Relaxed structures: Mg2GeSiN4

In Mg2GeSiN4, a fraction x of the Si atoms was replaced by Sn. Every composition used one cell of 16 atoms with 2 of these sites, and the atoms and the lattice relaxed.

Mg4Ge2SnSiN8 (P1), relaxed in PBEsol (VASP):
16
Lattice="5.1879 0.0064 0.0036 -0.0081 -6.651 -0.0101 -0.0001 -0.0083 -5.556" pbc="T T T"
N 4.491 -5.828 -5.183
Ge 2.642 -5.873 -5.144
Mg 2.589 -2.444 -5.025
N 4.68 -2.483 -4.86
N 2.1 -5.967 -3.34
Mg 5.172 -5.863 -3.252
Si 0.018 -2.46 -3.193
N 1.781 -2.349 -3.09
Mg 2.586 -4.149 -2.378
N 4.696 -3.962 -2.422
N 4.488 -1.039 -2.428
Ge 2.617 -0.852 -2.36
N 2.087 -0.711 -0.566
Mg 0.004 -0.868 -0.48
Sn 0.022 -4.112 -0.433
N 2.086 -4.262 -0.347
